Relaxed structures: PbSe

Hydrostatic pressure was applied to PbSe. The atoms and the lattice relaxed at each pressure.

PbSe (Fm-3m), at 1 GPa, relaxed in PBE (ABINIT):
{"group": "Fm-3m", "cell": {"a": 6.176}, "sites": [["Pb", "4a", 0, 0, 0], ["Se", "4b", 0, 0, 0.5]]}

PbSe (Fm-3m), at 1 GPa, relaxed in r2SCAN+rVV10 (VASP):
{"group": "Fm-3m", "cell": {"a": 6.111}, "sites": [["Pb", "4a", 0, 0, 0], ["Se", "4b", 0, 0, 0.5]]}

PbSe (Fm-3m), at 1 GPa, relaxed in vdW-DF2 (SIESTA):
{"group": "Fm-3m", "cell": {"a": 6.386}, "sites": [["Pb", "4a", 0, 0, 0], ["Se", "4b", 0, 0, 0.5]]}

PbSe (Fm-3m), at 2 GPa, relaxed in vdW-DF2 (SIESTA):
{"group": "Fm-3m", "cell": {"a": 6.342}, "sites": [["Pb", "4a", 0, 0, 0], ["Se", "4b", 0, 0, 0.5]]}

PbSe (Fm-3m), at 4 GPa, relaxed in vdW-DF2 (SIESTA):
{"group": "Fm-3m", "cell": {"a": 6.262}, "sites": [["Pb", "4a", 0, 0, 0], ["Se", "4b", 0, 0, 0.5]]}
